Crystal record: Mn2V2Ta2O9 (P-3c1)

The starting structure is that of Mg2Mn2Ta2O9 (P-3c1), with Mn replaced by V, and Mg replaced by Mn.

Method
VASP relaxed the atoms and the lattice in PBE+U, with PBE PAW potentials (O, V_pv, Mn_pv, Ta_pv), a 520 eV cutoff, Gaussian smearing of 0.05 eV, U = 3.25 eV on V d, U = 3.9 eV on Mn d and 5×5×2 k-points along the computed cell's own vectors. r2SCAN was run once at that geometry, with no U, from the same starting spins. The spins are collinear and spin–orbit coupling is left out, so no moment has an orbital part. An atom's moment is the part within a sphere round it, so the atoms' moments needn't add up to the cell's. In a test, such moments on V to Ni lay typically 0.2 to 0.4 μB from measured ordered moments. In a test, a search of spin orders like the one below ended with antiparallel spins for three in four known antiferromagnets, and with parallel ones for seven in eight ferromagnets.

Computing times, on virtual CPUs of a shared server
Method | k-points | Work | Runs | Total CPU time
PBE+U (VASP) | 5×5×2 | 1 cell of 30 atoms, relaxed | 9 | 5.1 h
r2SCAN (VASP) | 5×5×2 | 1 cell of 30 atoms, fixed geometry | 1 | 54 min
A total includes any relaxation, mostly from another method's geometry, and further runs for band edges, spin states, other properties or references, whose cells and meshes can differ.

The PBE+U formation energy is against the pure elements, each relaxed by the same method but with no U on V or Mn. It includes the fitted corrections of Wang et al. (2021) that the Materials Project uses: −0.687 eV for each O, −1.700 eV for each V and −1.668 eV for each Mn. In a test on known compounds, such values lay typically 0.05 eV per atom from measured enthalpies, and over 0.18 in one case of ten. It doesn't show whether the crystal is stable against other compounds.

Structure
The crystal is trigonal (P-3c1). Its 30-atom cell in fractional coordinates:
a, b, c = 5.361, 5.361, 14.4 Å; α, β, γ = 90°, 90°, 120°
O 0.2765 0 0.75
O 0.7235 0 0.25
O 0 0.2765 0.75
O 0 0.7235 0.25
O 0.7235 0.7235 0.75
O 0.2765 0.2765 0.25
O 0.3339 0.3109 0.5848
O 0.6661 0.6891 0.4152
O 0.6891 0.0229 0.5848
O 0.3109 0.3339 0.9152
O 0.3109 0.9771 0.4152
O 0.6891 0.6661 0.0848
O 0.9771 0.6661 0.5848
O 0.0229 0.6891 0.9152
O 0.0229 0.3339 0.4152
O 0.9771 0.3109 0.0848
O 0.6661 0.9771 0.9152
O 0.3339 0.0229 0.0848
V 0.3333 0.6667 0.5088
V 0.6667 0.3333 0.4912
V 0.6667 0.3333 0.9912
V 0.3333 0.6667 0.0088
Mn 0.3333 0.6667 0.8033
Mn 0.6667 0.3333 0.1967
Mn 0.6667 0.3333 0.6967
Mn 0.3333 0.6667 0.3033
Ta 0 0 0.6424
Ta 0 0 0.3576
Ta 0 0 0.8576
Ta 0 0 0.1424

Spin moments in μB, in the same order of atoms:
PBE+U: 0.00 0.00 0.00 0.00 0.00 0.00 0.02 −0.02 0.02 −0.02 −0.02 0.02 0.02 −0.02 −0.02 0.02 −0.02 0.02 2.64 −2.64 −2.64 2.64 −4.59 4.59 4.59 −4.59 −0.02 0.02 0.02 −0.02
r2SCAN: 0.00 0.00 0.00 0.00 0.00 0.00 0.02 −0.02 0.02 −0.02 −0.02 0.02 0.02 −0.02 −0.02 0.02 −0.02 0.02 2.53 −2.53 −2.53 2.53 −4.48 4.48 4.48 −4.48 −0.02 0.03 0.03 −0.02

Results
Property | Method and value
Net spin moment of the 30-atom cell | PBE+U gives 0.00 μB, r2SCAN gives 0.00 μB
Formation energy | PBE+U gives −2.710 eV/atom
Volume | PBE+U gives 11.95 Å³ per atom

In PBE+U the state given has antiparallel spins that cancel, and a gap at the computed k-points. Its spins started with sizes of 3 μB on V and 5 μB on Mn. The crystal was first relaxed from a start with parallel spins, and two other patterns of signs were then tried at that geometry. The lower lay 88 meV per atom of Mn or V below the first state, so it was relaxed in its turn and is the one given. The first had parallel spins, with a net moment of 32.00 μB for this cell. An order that wasn't tried may lie lower. The relaxation kept the symmetry of the atoms and their starting spins. Any distortions of under 0.02 Å were then averaged out.